Relaxed structures from a DFT study of interstitial Fe in ZrO2 (P21/c)

They can include metastable forms and reference structures, such as a clean host or a free molecule. Learned potentials proposed many of the starting structures, and made any amorphous part.

A periodic cell (FeO48Zr24, charge +2, net moment 4 μB), relaxed in HSE06:
73
Lattice="6.0144 -5.2253 -5.2696 6.0144 5.2253 -5.2696 3.4302 0 10.5104" pbc="T T T"
O 8.497 0.861 -7.082
Zr 10.188 -0.236 -6.76
Zr 7.32 2.372 -6.403
O 9.037 -1.764 -6.069
O 10.922 1.253 -5.362
O 6.251 -1.26 -5.194
O 11.381 -1.288 -5.151
O 6.289 3.992 -5.142
O 8.136 1.756 -4.487
O 8.073 -3.526 -4.435
Zr 9.852 -2.38 -4.153
Zr 9.896 2.747 -4.165
Zr 6.984 0.229 -3.795
Zr 12.09 0.189 -3.738
Zr 6.682 -5.001 -3.572
O 8.675 -0.87 -3.473
O 5.389 1.34 -2.795
O 10.514 1.321 -2.756
O 5.247 -3.844 -2.689
O 5.91 -1.387 -2.597
O 10.975 -1.358 -2.521
O 5.769 3.879 -2.491
O 7.631 -4.382 -1.813
O 2.533 0.841 -1.76
O 7.661 0.855 -1.845
O 12.831 0.866 -1.837
Zr 4.474 -0.23 -1.712
Zr 14.545 -0.216 -1.558
Zr 9.399 -0.227 -1.535
Zr 6.503 -2.839 -1.072
Zr 6.51 2.392 -1.1
O 3.086 -1.709 -0.853
O 8.219 3.481 -0.857
O 8.226 -1.758 -0.829
O 4.873 1.227 -0.145
O 10.064 1.266 -0.145
Fe 2.568 -0.006 -0.01
O 5.4 -1.286 0.065
O 10.539 -1.273 0.099
O 7.239 -3.495 0.811
O 7.22 1.743 0.783
O 12.376 1.753 0.785
Zr 8.965 -2.394 1.08
Zr 8.969 2.825 1.072
Zr 6.059 0.21 1.513
Zr 11.204 0.22 1.49
O 2.611 -0.848 1.743
O 7.772 -0.873 1.792
O 12.943 -0.86 1.799
O 7.799 4.343 1.809
O 9.667 -3.872 2.509
O 4.465 1.333 2.494
O 9.628 1.351 2.475
O 4.921 -1.36 2.715
O 10.089 -1.328 2.711
O 10.124 3.885 2.73
O 6.79 0.876 3.416
Zr 3.394 -0.209 3.724
Zr 8.514 -0.196 3.693
Zr 5.624 -2.838 4.145
Zr 10.706 -2.754 4.119
Zr 5.62 2.394 4.152
O 7.35 -1.738 4.413
O 7.37 3.475 4.441
O 4.053 1.256 5.131
O 9.222 1.281 5.106
O 9.188 -3.946 5.16
O 4.521 -1.262 5.362
O 6.37 1.738 6.082
Zr 8.085 -2.392 6.297
Zr 8.079 2.827 6.324
Zr 5.18 0.202 6.769
O 6.957 -0.849 7.036

A periodic cell (FeO48Zr24, charge +1, net moment 3 μB), relaxed in HSE06:
73
Lattice="6.0144 -5.2253 -5.2696 6.0144 5.2253 -5.2696 3.4302 0 10.5104" pbc="T T T"
O 8.506 0.873 -7.083
Zr 10.211 -0.221 -6.772
Zr 7.307 -2.816 -6.366
Zr 7.311 2.371 -6.383
O 9.052 -1.754 -6.073
O 10.92 1.271 -5.374
O 6.253 -1.279 -5.181
O 11.394 -1.262 -5.153
O 6.201 3.938 -5.142
O 8.112 -3.538 -4.461
O 8.121 1.746 -4.483
Zr 9.862 -2.379 -4.173
Zr 9.865 2.809 -4.189
Zr 6.96 0.214 -3.784
Zr 12.08 0.216 -3.744
Zr 6.747 -5.035 -3.639
O 8.666 -0.882 -3.473
O 5.385 1.341 -2.792
O 10.505 1.344 -2.766
O 5.27 -3.855 -2.709
O 5.888 -1.377 -2.576
O 10.973 -1.352 -2.528
O 5.774 3.878 -2.494
O 7.637 -4.372 -1.821
O 2.56 0.856 -1.781
O 7.669 0.856 -1.845
O 12.82 0.868 -1.835
Zr 4.411 -0.196 -1.646
Zr 9.401 -0.225 -1.542
Zr 14.536 -0.222 -1.548
Zr 6.495 -2.832 -1.093
Zr 6.52 2.398 -1.111
O 8.232 -1.756 -0.831
O 3.047 -1.697 -0.827
O 8.234 3.488 -0.849
O 4.959 1.281 -0.146
O 10.064 1.265 -0.144
Fe 2.57 -0.006 -0.009
O 5.422 -1.282 0.069
O 10.539 -1.272 0.098
O 7.244 -3.49 0.807
O 7.254 1.747 0.792
O 12.37 1.751 0.787
Zr 8.974 -2.399 1.082
Zr 8.974 2.832 1.081
Zr 6.067 0.216 1.502
Zr 11.202 0.218 1.496
O 2.582 -0.865 1.765
O 7.782 -0.875 1.791
O 12.935 -0.862 1.799
O 7.794 4.349 1.81
O 9.663 -3.89 2.514
O 4.473 1.338 2.485
O 9.63 1.345 2.483
O 10.098 -1.351 2.721
O 4.926 -1.342 2.71
O 10.116 3.88 2.739
O 6.795 0.869 3.415
Zr 3.386 -0.2 3.714
Zr 8.523 -0.223 3.699
Zr 5.615 -2.833 4.142
Zr 5.615 2.387 4.144
O 7.345 -1.743 4.417
O 7.336 3.471 4.432
O 4.044 1.256 5.127
O 9.208 1.255 5.108
O 9.166 -3.95 5.156
O 4.53 -1.263 5.366
O 6.354 1.732 6.074
Zr 8.093 -2.399 6.318
Zr 8.069 2.821 6.335
Zr 5.189 0.193 6.779
O 6.952 -0.858 7.044

A periodic cell (FeO48Zr24, charge +4, net moment 4 μB), relaxed in DD-RSH-CAM:
73
Lattice="6.0144 -5.2253 -5.2696 6.0144 5.2253 -5.2696 3.4302 0 10.5104" pbc="T T T"
O 8.54 0.955 -7.091
Zr 10.171 -0.231 -6.744
Zr 7.313 2.408 -6.388
O 9.023 -1.728 -6.002
O 10.966 1.241 -5.349
O 6.259 -1.247 -5.2
O 11.396 -1.333 -5.137
O 6.257 4.01 -5.118
O 8.117 -3.615 -4.466
O 8.206 1.79 -4.517
Zr 9.982 2.718 -4.17
Zr 9.918 -2.337 -4.109
Zr 7.066 0.251 -3.824
Zr 12.144 0.188 -3.723
Zr 6.624 -5.022 -3.57
O 8.705 -0.884 -3.452
O 5.433 1.331 -2.788
O 10.569 1.325 -2.751
O 5.261 -3.853 -2.683
O 5.987 -1.416 -2.641
O 10.997 -1.345 -2.501
O 5.77 3.889 -2.481
O 7.668 -4.4 -1.872
O 7.693 0.862 -1.877
O 12.89 0.906 -1.872
Zr 4.619 -0.274 -1.796
O 2.552 0.826 -1.609
Zr 9.423 -0.225 -1.513
Zr 14.559 -0.212 -1.542
Zr 6.575 -2.868 -1.06
Zr 6.59 2.421 -1.121
O 8.243 3.491 -0.905
O 8.266 -1.755 -0.806
O 3.096 -1.461 -0.73
O 4.699 1.063 -0.068
O 10.085 1.274 -0.143
O 5.486 -1.354 0.051
O 10.555 -1.268 0.123
Fe 2.824 0.162 0.053
O 7.184 1.725 0.724
O 12.412 1.718 0.74
O 7.318 -3.553 0.772
Zr 8.995 -2.387 1.092
Zr 8.971 2.809 1.076
Zr 6.09 0.179 1.544
Zr 11.223 0.237 1.498
O 2.674 -0.735 1.612
O 7.776 -0.9 1.829
O 7.813 4.297 1.841
O 12.927 -0.882 1.859
O 9.754 -3.87 2.515
O 4.499 1.353 2.527
O 9.65 1.371 2.477
O 4.893 -1.342 2.716
O 10.092 -1.305 2.723
O 10.135 3.898 2.752
O 6.827 0.912 3.392
Zr 3.432 -0.15 3.747
Zr 8.524 -0.182 3.7
Zr 5.646 -2.845 4.147
Zr 10.703 -2.7 4.12
Zr 5.65 2.404 4.173
O 7.329 -1.684 4.457
O 7.366 3.504 4.492
O 4.101 1.254 5.142
O 9.279 1.307 5.101
O 9.211 -3.914 5.165
O 4.503 -1.262 5.39
O 6.405 1.687 6.108
Zr 8.094 -2.406 6.267
Zr 8.063 2.833 6.34
Zr 5.184 0.166 6.773
O 6.962 -0.897 7.12

A periodic cell (FeO48Zr24, charge +3, net moment 3 μB), relaxed in DD-RSH-CAM:
73
Lattice="6.0144 -5.2253 -5.2696 6.0144 5.2253 -5.2696 3.4302 0 10.5104" pbc="T T T"
O 8.511 0.916 -7.105
Zr 10.158 -0.231 -6.749
O 9.008 -1.744 -6.032
O 10.935 1.263 -5.366
O 6.238 -1.27 -5.19
O 11.364 -1.288 -5.138
O 6.24 3.99 -5.125
O 8.122 -3.648 -4.501
O 8.165 1.736 -4.524
Zr 9.88 -2.376 -4.151
Zr 9.915 2.73 -4.176
Zr 7.015 0.224 -3.807
Zr 12.107 0.192 -3.737
Zr 6.625 -5.008 -3.574
O 8.662 -0.924 -3.451
O 5.407 1.328 -2.805
O 10.534 1.317 -2.77
O 5.244 -3.849 -2.691
O 5.915 -1.383 -2.595
O 10.965 -1.359 -2.509
O 5.751 3.89 -2.481
O 7.642 -4.36 -1.876
O 7.686 0.88 -1.887
O 12.856 0.902 -1.87
Zr 4.533 -0.225 -1.712
O 2.531 0.79 -1.64
Zr 9.396 -0.233 -1.532
Zr 14.529 -0.222 -1.549
Zr 6.521 -2.847 -1.072
Zr 6.535 2.394 -1.106
O 8.216 3.518 -0.873
O 8.213 -1.732 -0.796
O 3.036 -1.585 -0.785
O 4.919 1.228 -0.161
O 10.079 1.268 -0.158
Fe 2.572 -0.004 -0.008
O 5.399 -1.298 0.059
O 10.524 -1.275 0.113
O 7.25 1.723 0.746
O 7.273 -3.537 0.769
O 12.39 1.726 0.751
Zr 8.965 -2.391 1.083
Zr 8.964 2.826 1.066
Zr 6.074 0.215 1.504
Zr 11.206 0.226 1.487
O 2.613 -0.798 1.624
O 7.747 -0.909 1.825
O 12.917 -0.887 1.841
O 7.785 4.311 1.839
O 9.717 -3.872 2.51
O 4.484 1.332 2.476
O 9.637 1.352 2.464
O 4.871 -1.36 2.714
O 10.07 -1.324 2.725
O 10.104 3.886 2.748
O 6.803 0.907 3.385
Zr 3.397 -0.176 3.72
Zr 8.496 -0.199 3.691
Zr 5.623 -2.841 4.141
Zr 10.687 -2.737 4.131
Zr 10.723 2.369 4.106
Zr 5.624 2.392 4.158
O 7.315 -1.695 4.455
O 7.339 3.496 4.478
O 4.069 1.252 5.116
O 9.239 1.281 5.093
O 9.189 -3.934 5.165
O 4.505 -1.259 5.378
O 6.372 1.701 6.097
Zr 8.067 -2.386 6.296
Zr 8.053 2.825 6.33
Zr 5.177 0.169 6.774
O 6.947 -0.872 7.1

A periodic cell (FeO48Zr24, charge +2, net moment 4 μB), relaxed in DD-RSH-CAM:
73
Lattice="6.0144 -5.2253 -5.2696 6.0144 5.2253 -5.2696 3.4302 0 10.5104" pbc="T T T"
O 8.522 0.904 -7.114
Zr 10.184 -0.232 -6.758
Zr 7.324 2.372 -6.399
O 9.016 -1.728 -6.039
O 10.937 1.265 -5.373
O 6.236 -1.272 -5.182
O 11.365 -1.283 -5.136
O 6.229 3.975 -5.124
O 8.1 -3.574 -4.484
O 8.157 1.72 -4.517
Zr 9.849 -2.379 -4.157
Zr 9.891 2.754 -4.172
Zr 6.989 0.225 -3.797
Zr 12.096 0.197 -3.738
Zr 6.69 -5.011 -3.589
O 8.65 -0.911 -3.441
O 5.394 1.328 -2.805
O 10.53 1.319 -2.77
O 5.265 -3.851 -2.702
O 5.894 -1.381 -2.583
O 10.956 -1.36 -2.509
O 5.764 3.89 -2.481
O 7.686 0.888 -1.881
O 12.849 0.894 -1.866
O 7.646 -4.355 -1.849
Zr 4.468 -0.222 -1.697
O 2.539 0.826 -1.726
Zr 9.396 -0.231 -1.534
Zr 14.534 -0.223 -1.549
Zr 6.51 -2.841 -1.072
Zr 6.523 2.391 -1.109
O 3.058 -1.659 -0.803
O 8.206 -1.726 -0.795
O 8.211 3.515 -0.844
O 4.931 1.244 -0.163
O 10.082 1.268 -0.158
Fe 2.571 -0.005 -0.009
O 5.397 -1.291 0.076
O 10.521 -1.275 0.113
O 7.254 1.717 0.749
O 7.264 -3.526 0.78
O 12.396 1.719 0.751
Zr 8.963 -2.39 1.085
Zr 8.968 2.829 1.071
Zr 6.069 0.216 1.504
Zr 11.208 0.223 1.489
O 2.604 -0.834 1.709
O 7.754 -0.901 1.821
O 12.918 -0.894 1.835
O 7.781 4.311 1.839
O 9.696 -3.875 2.501
O 4.485 1.33 2.475
O 9.647 1.354 2.464
O 4.892 -1.358 2.724
O 10.073 -1.326 2.724
O 10.104 3.888 2.748
O 6.808 0.907 3.385
Zr 3.387 -0.198 3.714
Zr 8.507 -0.204 3.693
Zr 5.625 -2.842 4.139
Zr 10.711 -2.761 4.127
Zr 5.621 2.389 4.153
O 7.325 -1.706 4.444
O 7.335 3.501 4.475
O 9.191 -3.941 5.149
O 4.064 1.255 5.113
O 9.238 1.276 5.09
O 4.51 -1.262 5.38
O 6.378 1.704 6.069
Zr 8.077 -2.39 6.297
Zr 8.066 2.827 6.332
Zr 5.188 0.19 6.779
O 6.943 -0.876 7.073

A periodic cell (FeO48Zr24, charge +1, net moment 3 μB), relaxed in DD-RSH-CAM:
73
Lattice="6.0144 -5.2253 -5.2696 6.0144 5.2253 -5.2696 3.4302 0 10.5104" pbc="T T T"
O 8.516 0.885 -7.123
Zr 10.198 -0.224 -6.766
Zr 7.302 -2.792 -6.378
Zr 7.325 2.361 -6.398
O 9.022 -1.707 -6.034
O 10.939 1.264 -5.376
O 6.234 -1.271 -5.18
O 11.373 -1.27 -5.134
O 6.222 3.943 -5.12
O 8.101 -3.51 -4.457
O 8.151 1.7 -4.522
Zr 9.847 -2.368 -4.159
Zr 9.871 2.785 -4.178
Zr 6.974 0.217 -3.789
Zr 12.093 0.211 -3.742
Zr 6.744 -5.023 -3.603
O 8.657 -0.893 -3.433
O 5.405 1.335 -2.81
O 10.53 1.337 -2.774
O 5.273 -3.857 -2.71
O 5.885 -1.375 -2.576
O 10.957 -1.349 -2.511
O 5.753 3.883 -2.476
O 7.692 0.898 -1.875
O 12.847 0.897 -1.865
O 7.657 -4.343 -1.834
O 2.583 0.933 -1.85
Zr 4.415 -0.208 -1.682
Zr 9.392 -0.226 -1.534
Zr 14.543 -0.222 -1.544
Zr 6.491 -2.832 -1.089
Zr 6.517 2.392 -1.106
O 3.058 -1.724 -0.831
O 8.206 -1.721 -0.797
O 8.197 3.522 -0.796
O 4.938 1.276 -0.166
O 10.081 1.269 -0.158
Fe 2.569 -0.005 -0.01
O 5.405 -1.293 0.083
O 10.522 -1.276 0.113
O 7.263 -3.522 0.778
O 7.258 1.711 0.759
O 12.397 1.715 0.753
Zr 8.96 -2.393 1.081
Zr 8.965 2.835 1.084
Zr 6.06 0.215 1.499
Zr 11.211 0.219 1.489
O 2.561 -0.939 1.833
O 7.755 -0.904 1.82
O 12.912 -0.905 1.829
O 7.775 4.314 1.847
O 9.673 -3.885 2.499
O 4.484 1.333 2.473
O 9.646 1.342 2.466
O 4.915 -1.347 2.726
O 10.073 -1.344 2.728
O 10.105 3.886 2.751
O 6.813 0.904 3.377
Zr 3.379 -0.22 3.72
Zr 8.51 -0.218 3.697
Zr 5.628 -2.839 4.143
Zr 5.624 2.384 4.141
O 7.326 -1.71 4.446
O 7.331 3.507 4.465
O 9.183 -3.939 5.141
O 4.068 1.261 5.117
O 9.23 1.263 5.089
O 4.506 -1.268 5.376
O 6.392 1.697 6.021
Zr 8.097 -2.4 6.313
Zr 8.072 2.826 6.33
Zr 5.195 0.213 6.774
O 6.931 -0.888 7.058

A periodic cell (FeO48Zr24, net moment 2 μB), relaxed in DD-RSH-CAM:
73
Lattice="6.0144 -5.2253 -5.2696 6.0144 5.2253 -5.2696 3.4302 0 10.5104" pbc="T T T"
O 8.552 0.932 -7.139
Zr 10.24 -0.201 -6.799
Zr 7.35 -2.82 -6.387
Zr 7.367 2.408 -6.365
O 9.049 -1.682 -6.04
O 10.97 1.26 -5.41
O 6.235 -1.255 -5.195
O 11.391 -1.245 -5.146
O 6.179 3.947 -5.126
O 8.135 1.716 -4.528
O 8.057 -3.409 -4.399
Zr 9.832 -2.28 -4.157
Zr 6.95 0.245 -3.798
Zr 12.11 0.237 -3.759
O 8.666 -0.819 -3.443
O 5.313 -3.879 -2.759
O 5.388 1.335 -2.814
O 10.565 1.332 -2.766
O 5.872 -1.377 -2.615
O 10.957 -1.351 -2.518
O 5.756 3.875 -2.493
O 7.688 0.906 -1.873
O 12.879 0.917 -1.885
O 7.67 -4.391 -1.849
O 2.57 0.907 -1.806
Zr 4.352 -0.25 -1.666
Zr 9.398 -0.203 -1.54
Zr 14.546 -0.233 -1.547
Zr 6.522 -2.843 -1.148
Zr 6.494 2.377 -1.105
O 8.257 -1.748 -0.845
O 3.043 -1.639 -0.762
O 8.181 3.498 -0.773
O 4.885 1.291 -0.175
O 10.084 1.27 -0.151
O 5.558 -1.358 -0.003
O 10.535 -1.268 0.113
Fe 3.283 0.242 0.6
O 7.298 -3.542 0.745
O 12.43 1.688 0.732
O 7.228 1.7 0.753
Zr 3.891 -2.388 1.052
Zr 8.973 -2.389 1.068
Zr 8.938 2.809 1.098
Zr 6.011 0.164 1.481
Zr 11.218 0.227 1.498
Zr 0.806 0.183 1.58
O 7.766 -0.935 1.821
O 12.902 -0.91 1.829
O 2.51 -1.006 1.901
O 7.769 4.302 1.851
O 4.398 1.312 2.413
O 9.683 -3.883 2.472
O 9.648 1.334 2.469
O 10.096 -1.346 2.733
O 4.94 -1.353 2.774
O 10.092 3.885 2.76
O 6.79 0.898 3.369
Zr 8.517 -0.215 3.682
Zr 3.364 -0.255 3.766
Zr 5.639 -2.848 4.145
Zr 5.624 2.373 4.132
O 7.33 -1.701 4.451
O 7.306 3.51 4.463
O 9.225 -3.952 5.094
O 4.085 1.246 5.104
O 9.225 1.282 5.081
O 4.487 -1.283 5.405
O 6.391 1.684 6.023
Zr 8.129 -2.4 6.298
Zr 8.068 2.826 6.338
Zr 5.196 0.201 6.792
O 6.901 -0.94 7.071

A periodic cell (FeO48Zr24, charge -1, net moment 1 μB), relaxed in DD-RSH-CAM:
73
Lattice="6.0144 -5.2253 -5.2696 6.0144 5.2253 -5.2696 3.4302 0 10.5104" pbc="T T T"
O 8.517 0.841 -7.116
Zr 10.263 -0.198 -6.803
Zr 7.358 -2.818 -6.371
Zr 7.366 2.374 -6.372
O 9.079 -1.689 -6.053
O 10.975 1.263 -5.401
O 6.238 -1.254 -5.166
O 11.414 -1.232 -5.138
O 6.197 3.927 -5.149
O 8.112 1.724 -4.501
O 8.06 -3.338 -4.41
Zr 9.842 -2.242 -4.15
Zr 6.92 0.253 -3.752
Zr 12.102 0.261 -3.747
O 8.659 -0.789 -3.425
O 5.371 1.342 -2.771
O 10.556 1.372 -2.777
O 5.29 -3.853 -2.732
O 5.856 -1.354 -2.574
O 10.965 -1.306 -2.5
O 5.768 3.86 -2.486
O 7.69 -4.365 -1.857
O 12.872 0.927 -1.871
O 2.536 0.905 -1.827
O 7.691 0.921 -1.848
Zr 4.264 -0.256 -1.564
Zr 9.399 -0.185 -1.531
Zr 14.552 -0.228 -1.538
Zr 6.512 -2.83 -1.145
Zr 6.493 2.381 -1.086
O 3.106 -1.877 -0.903
O 8.256 -1.727 -0.831
O 8.175 3.519 -0.743
O 4.929 1.303 -0.126
O 10.091 1.275 -0.145
O 5.55 -1.357 0.04
O 10.54 -1.271 0.122
O 7.306 -3.539 0.747
O 7.265 1.7 0.773
O 12.419 1.702 0.764
Fe 3.388 0.434 0.872
Zr 3.864 -2.351 1.015
Zr 8.978 -2.396 1.081
Zr 8.945 2.825 1.111
Zr 6.044 0.179 1.527
Zr 11.23 0.216 1.508
Zr 0.816 0.173 1.562
O 12.932 -0.9 1.812
O 2.555 -1.019 1.935
O 7.779 -0.951 1.85
O 7.764 4.313 1.863
O 9.662 -3.887 2.48
O 9.655 1.333 2.482
O 4.463 1.379 2.487
O 10.109 -1.353 2.745
O 4.96 -1.33 2.808
O 10.093 3.883 2.756
O 6.83 0.909 3.403
Zr 8.53 -0.231 3.711
Zr 3.364 -0.258 3.768
Zr 5.631 2.385 4.148
Zr 5.638 -2.831 4.153
O 7.337 -1.705 4.472
O 7.312 3.516 4.468
O 9.217 -3.955 5.097
O 4.087 1.251 5.128
O 9.204 1.26 5.11
O 4.49 -1.281 5.412
O 6.388 1.707 6.037
Zr 8.12 -2.383 6.344
Zr 8.089 2.815 6.348
Zr 5.198 0.21 6.79
O 6.894 -0.911 7.071

A periodic cell (FeO48Zr24, charge -2, net moment 2 μB), relaxed in DD-RSH-CAM:
73
Lattice="6.0144 -5.2253 -5.2696 6.0144 5.2253 -5.2696 3.4302 0 10.5104" pbc="T T T"
O 8.496 0.787 -7.102
Zr 10.275 -0.202 -6.799
Zr 7.356 -2.818 -6.368
Zr 7.37 2.352 -6.377
O 9.078 -1.695 -6.041
O 10.991 1.254 -5.425
O 6.238 -1.258 -5.158
O 11.41 -1.233 -5.138
O 6.212 3.934 -5.137
O 8.066 1.783 -4.494
O 8.103 -3.405 -4.407
Zr 9.848 -2.261 -4.143
Zr 12.086 0.282 -3.753
Zr 6.908 0.266 -3.743
O 8.649 -0.793 -3.439
O 5.338 -3.886 -2.782
O 5.378 1.369 -2.753
O 10.572 1.378 -2.77
O 5.831 -1.35 -2.58
O 10.966 -1.309 -2.506
O 5.786 3.888 -2.489
O 12.882 0.932 -1.869
O 2.538 0.989 -1.935
O 7.693 -4.354 -1.848
O 7.688 0.918 -1.844
Zr 4.146 -0.235 -1.484
Zr 9.399 -0.182 -1.547
Zr 14.56 -0.222 -1.546
Zr 6.503 -2.82 -1.165
Zr 6.47 2.369 -1.071
O 3.172 -2.001 -1.045
O 8.278 -1.736 -0.847
O 8.161 3.508 -0.749
O 4.858 1.331 -0.089
O 10.08 1.266 -0.141
O 5.64 -1.378 0.033
O 10.547 -1.269 0.125
O 7.317 -3.552 0.74
O 7.24 1.693 0.767
O 12.414 1.693 0.781
Zr 3.866 -2.215 0.948
Fe 3.494 0.387 0.969
Zr 8.966 -2.393 1.077
Zr 8.916 2.818 1.114
Zr 5.98 0.137 1.524
Zr 0.908 0.195 1.528
Zr 11.226 0.206 1.513
O 12.928 -0.914 1.816
O 7.775 -0.974 1.866
O 7.756 4.313 1.861
O 2.531 -0.971 1.977
O 9.64 -3.889 2.476
O 9.648 1.328 2.481
O 4.434 1.386 2.52
O 10.105 -1.362 2.748
O 10.09 3.883 2.771
O 4.986 -1.33 2.871
O 6.827 0.912 3.399
Zr 8.514 -0.238 3.709
Zr 3.369 -0.255 3.787
Zr 5.645 2.386 4.148
Zr 5.626 -2.842 4.157
O 7.336 -1.71 4.486
O 7.329 3.526 4.462
O 9.25 -3.951 5.093
O 4.099 1.254 5.138
O 9.186 1.253 5.113
O 4.463 -1.292 5.426
O 6.406 1.711 6.005
Zr 8.104 -2.358 6.369
Zr 8.107 2.827 6.353
Zr 5.195 0.227 6.77
O 6.865 -0.901 7.054

A periodic cell (FeO48Zr24, charge +2, net moment 4 μB), relaxed in DD-RSH-CAM:
73
Lattice="6.0144 -5.2253 -5.2696 6.0144 5.2253 -5.2696 3.4302 0 10.5104" pbc="T T T"
O 8.512 0.885 -7.114
Zr 10.178 -0.235 -6.756
Zr 7.331 2.369 -6.408
O 9.016 -1.728 -6.037
O 10.937 1.253 -5.368
O 6.236 -1.26 -5.187
O 11.362 -1.291 -5.134
O 6.27 3.99 -5.127
O 8.157 1.72 -4.519
O 8.081 -3.536 -4.45
Zr 9.893 2.745 -4.17
Zr 9.841 -2.377 -4.148
Zr 6.994 0.228 -3.799
Zr 12.096 0.193 -3.738
Zr 6.69 -5.004 -3.568
O 8.66 -0.893 -3.441
O 5.399 1.329 -2.807
O 10.529 1.321 -2.769
O 5.264 -3.854 -2.7
O 5.894 -1.378 -2.586
O 10.957 -1.356 -2.507
O 5.759 3.89 -2.48
O 7.681 0.889 -1.876
O 12.85 0.892 -1.866
O 7.641 -4.355 -1.834
O 2.537 0.859 -1.776
Zr 4.467 -0.227 -1.717
Zr 14.54 -0.219 -1.552
Zr 9.392 -0.227 -1.531
Zr 6.503 -2.839 -1.068
Zr 6.514 2.388 -1.099
O 3.078 -1.698 -0.838
O 8.203 -1.726 -0.798
O 8.199 3.51 -0.83
O 4.89 1.229 -0.16
O 10.081 1.269 -0.157
Fe 2.568 -0.006 -0.01
O 5.387 -1.289 0.075
O 10.522 -1.276 0.112
O 7.259 -3.523 0.783
O 7.24 1.716 0.754
O 12.399 1.72 0.754
Zr 8.958 -2.389 1.082
Zr 8.965 2.829 1.073
Zr 6.063 0.213 1.506
Zr 11.211 0.22 1.486
O 2.607 -0.866 1.758
O 7.753 -0.899 1.821
O 12.922 -0.895 1.831
O 7.779 4.312 1.84
O 9.68 -3.869 2.497
O 4.482 1.329 2.478
O 9.646 1.349 2.462
O 4.908 -1.363 2.727
O 10.074 -1.328 2.724
O 10.107 3.889 2.745
O 6.809 0.906 3.384
Zr 3.388 -0.212 3.718
Zr 8.507 -0.2 3.693
Zr 5.63 -2.843 4.143
Zr 10.71 -2.752 4.125
Zr 5.623 2.389 4.151
O 7.33 -1.71 4.441
O 7.349 3.502 4.47
O 9.201 -3.943 5.149
O 4.071 1.257 5.118
O 9.241 1.285 5.089
O 4.503 -1.264 5.376
O 6.389 1.709 6.055
Zr 8.086 -2.393 6.292
Zr 8.074 2.83 6.323
Zr 5.186 0.205 6.775
O 6.948 -0.876 7.058

A periodic cell (FeO48Zr24, charge +1, net moment 3 μB), relaxed in DD-RSH-CAM:
73
Lattice="6.0144 -5.2253 -5.2696 6.0144 5.2253 -5.2696 3.4302 0 10.5104" pbc="T T T"
O 8.521 0.89 -7.116
Zr 10.207 -0.22 -6.774
Zr 7.308 -2.801 -6.366
Zr 7.328 2.365 -6.39
O 9.035 -1.719 -6.048
O 10.939 1.272 -5.384
O 6.234 -1.279 -5.172
O 11.374 -1.265 -5.139
O 6.189 3.94 -5.126
O 8.106 -3.517 -4.467
O 8.137 1.711 -4.508
Zr 9.845 -2.372 -4.166
Zr 9.865 2.794 -4.189
Zr 6.966 0.213 -3.782
Zr 12.09 0.215 -3.746
Zr 6.75 -5.022 -3.631
O 8.651 -0.898 -3.439
O 5.389 1.334 -2.801
O 10.526 1.338 -2.779
O 5.279 -3.86 -2.72
O 5.879 -1.372 -2.566
O 10.952 -1.351 -2.514
O 5.77 3.884 -2.486
O 7.689 0.896 -1.875
O 12.843 0.897 -1.867
O 7.657 -4.346 -1.846
O 2.557 0.873 -1.791
Zr 4.408 -0.21 -1.654
Zr 9.392 -0.225 -1.539
Zr 14.53 -0.229 -1.547
Zr 6.497 -2.835 -1.099
Zr 6.523 2.393 -1.108
O 3.053 -1.716 -0.82
O 8.206 -1.722 -0.799
O 8.211 3.52 -0.819
O 4.971 1.278 -0.161
O 10.084 1.268 -0.159
Fe 2.571 -0.004 -0.009
O 5.401 -1.283 0.085
O 10.519 -1.274 0.113
O 7.26 -3.519 0.775
O 7.275 1.715 0.761
O 12.396 1.716 0.754
Zr 8.962 -2.395 1.084
Zr 8.969 2.834 1.082
Zr 6.073 0.222 1.501
Zr 11.211 0.219 1.494
O 2.587 -0.88 1.774
O 7.759 -0.904 1.822
O 12.914 -0.902 1.83
O 7.775 4.318 1.839
O 9.68 -3.887 2.499
O 4.489 1.334 2.47
O 9.65 1.344 2.469
O 4.908 -1.345 2.725
O 10.077 -1.346 2.734
O 10.1 3.884 2.754
O 6.813 0.901 3.385
Zr 3.381 -0.203 3.716
Zr 8.513 -0.222 3.7
Zr 5.626 -2.837 4.14
Zr 5.619 2.384 4.142
O 7.328 -1.713 4.45
O 7.314 3.503 4.463
O 9.187 -3.949 5.14
O 4.061 1.261 5.114
O 9.228 1.258 5.094
O 4.513 -1.268 5.38
O 6.377 1.699 6.044
Zr 8.091 -2.398 6.323
Zr 8.066 2.826 6.332
Zr 5.193 0.197 6.777
O 6.932 -0.885 7.069
